Relaxed structures: PbSe

In PbSe, a fraction x of the Se atoms was replaced by Te. Every composition used one cell of 8 atoms with 4 of these sites, and the atoms and the lattice relaxed.

Pb4TeSe3 (Pm-3m), relaxed in rev-vdW-DF2 (VASP):
{"group": "Pm-3m", "cell": {"a": 6.269}, "sites": [["Pb", "1a", 0, 0, 0], ["Pb", "3c", 0, 0.5, 0.5], ["Se", "3d", 0, 0, 0.5], ["Te", "1b", 0.5, 0.5, 0.5]]}

Pb2TeSe (P4/mmm), relaxed in rev-vdW-DF2 (VASP):
{"group": "P4/mmm", "cell": {"a": 4.495, "c": 6.359}, "sites": [["Pb", "1a", 0, 0, 0], ["Pb", "1d", 0.5, 0.5, 0.5], ["Se", "1b", 0, 0, 0.5], ["Te", "1c", 0.5, 0.5, 0]]}

Pb4Te3Se (Pm-3m), relaxed in rev-vdW-DF2 (VASP):
{"group": "Pm-3m", "cell": {"a": 6.439}, "sites": [["Pb", "1a", 0, 0, 0], ["Pb", "3c", 0, 0.5, 0.5], ["Se", "1b", 0.5, 0.5, 0.5], ["Te", "3d", 0, 0, 0.5]]}
